Relaxed structures: PtNi3Si4

Biaxial strain was applied to PtNi3Si4 in the (0001) plane. Positive strain is tensile. Indices refer to the conventional cell of the ordered crystal (R3). On the cubic axes of the simpler crystal in which Ni and Pt aren't told apart, (0001) is of the type {111}. The atoms and the rest of the lattice relaxed, so that the only stress is the imposed one.

PtNi3Si4 (R3), -1.5% biaxial strain in the (0001) plane, relaxed in PBEsol (GPAW):
{"group": "R3", "cell": {"a": 6.404, "c": 8.08}, "sites": [["Ni", "9b", 0.1042, 0.7059, 0.0542], ["Pt", "3a", 0, 0, 0.8505], ["Si", "3a", 0, 0, 0.1669], ["Si", "9b", 0.0249, 0.2616, 0.6067]]}

PtNi3Si4 (R3), -3% biaxial strain in the (0001) plane, relaxed in PBEsol (GPAW):
{"group": "R3", "cell": {"a": 6.307, "c": 8.244}, "sites": [["Ni", "9b", 0.1058, 0.7056, 0.0553], ["Pt", "3a", 0, 0, 0.8488], ["Si", "3a", 0, 0, 0.1647], ["Si", "9b", 0.0245, 0.2607, 0.6069]]}

PtNi3Si4 (R3), -4.5% biaxial strain in the (0001) plane, other dimensions held, relaxed in PBEsol (GPAW):
{"group": "R3", "cell": {"a": 6.209, "c": 7.918}, "sites": [["Ni", "9b", 0.1035, 0.7057, 0.0537], ["Pt", "3a", 0, 0, 0.8516], ["Si", "3a", 0, 0, 0.1661], ["Si", "9b", 0.0237, 0.2595, 0.607]]}
